Relaxed structures: Nb3Mo4

Films of Nb3Mo4 with (110) faces were cut to different thicknesses. Each has the bulk's composition, and bare surfaces. Indices refer to the conventional cell of the ordered crystal (C2/m). On the cubic axes of the simpler crystal in which Nb and Mo aren't told apart, (110) is of the type {431}. The in-plane lattice was held at the bulk's, and all atoms relaxed.

The (110) surface of Nb3Mo4 (C2/m), 4.4 Å film, relaxed in PBEsol (VASP):
7
Lattice="2.7662 0 0 -0.937 9.3517 0 0 0 16.745" pbc="T T F"
Mo 0.375 1.302 6.78
Nb 1.345 3.777 7.168
Mo -0.528 6.287 7.807
Nb 0.446 8.811 8.373
Mo 2.357 1.984 8.938
Nb 0.484 4.494 9.577
Mo 1.454 6.968 9.965

The (110) surface of Nb3Mo4 (C2/m), 8.7 Å film, relaxed in PBEsol (VASP):
14
Lattice="2.7662 0 0 -0.937 9.3517 0 0 0 21.1041" pbc="T T F"
Mo 0.449 1.377 6.72
Nb 1.327 3.788 7.139
Mo -0.5 6.272 7.859
Nb 0.461 8.772 8.314
Mo 2.347 1.939 8.999
Nb 0.428 4.505 9.611
Mo 1.392 7.044 10.242
Mo 0.437 0.145 10.862
Nb 1.402 2.684 11.493
Mo -0.518 5.25 12.105
Nb 0.431 7.769 12.79
Mo 2.329 0.917 13.245
Nb 0.502 3.401 13.965
Mo 1.38 5.812 14.384

The (110) surface of Nb3Mo4 (C2/m), 13.1 Å film, relaxed in PBEsol (VASP):
21
Lattice="2.7662 0 0 -0.937 9.3517 0 0 0 25.4632" pbc="T T F"
Mo 0.444 1.405 6.709
Nb 1.33 3.796 7.13
Mo -0.494 6.277 7.849
Nb 0.464 8.78 8.299
Mo 2.34 1.951 8.997
Nb 0.43 4.512 9.62
Mo 1.403 7.041 10.225
Mo 0.448 0.15 10.841
Nb 1.388 2.678 11.494
Mo -0.476 5.251 12.122
Nb 0.446 7.73 12.732
Mo 2.305 0.857 13.341
Nb 0.441 3.431 13.969
Mo 1.381 5.959 14.622
Mo -0.511 8.419 15.238
Nb 1.4 1.596 15.843
Mo 2.255 4.158 16.466
Nb 0.428 6.68 17.164
Mo 1.386 9.183 17.615
Nb 0.499 2.312 18.333
Mo 1.385 4.703 18.755
